Relaxed structures: FeCu2Ga3

In FeCu2Ga3, a fraction x of the Fe atoms was replaced by Mn. Every composition used one cell of 12 atoms with 2 of these sites, and the atoms and the lattice relaxed.

MnFeCu4Ga6 (I4/mmm), spin-polarized, relaxed in r2SCAN (doubtful):
{"group": "I4/mmm", "cell": {"a": 4.187, "c": 18.157}, "sites": [["Cu", "4e", 0, 0, 0.1671], ["Cu", "4e", 0, 0, 0.3321], ["Fe", "2b", 0, 0, 0.5], ["Ga", "4d", 0, 0.5, 0.25], ["Ga", "8g", 0, 0.5, 0.0828], ["Mn", "2a", 0, 0, 0]]}

MnCu2Ga3 (P4/mmm), spin-polarized, relaxed in PBEsol:
{"group": "P4/mmm", "cell": {"a": 2.676, "c": 10.908}, "sites": [["Cu", "2g", 0, 0, 0.3318], ["Ga", "1d", 0.5, 0.5, 0.5], ["Ga", "2h", 0.5, 0.5, 0.1631], ["Mn", "1a", 0, 0, 0]]}

MnCu2Ga3 (P4/mmm), spin-polarized, relaxed in r2SCAN (doubtful):
{"group": "P4/mmm", "cell": {"a": 2.732, "c": 10.882}, "sites": [["Cu", "2g", 0, 0, 0.3346], ["Ga", "1d", 0.5, 0.5, 0.5], ["Ga", "2h", 0.5, 0.5, 0.1707], ["Mn", "1a", 0, 0, 0]]}
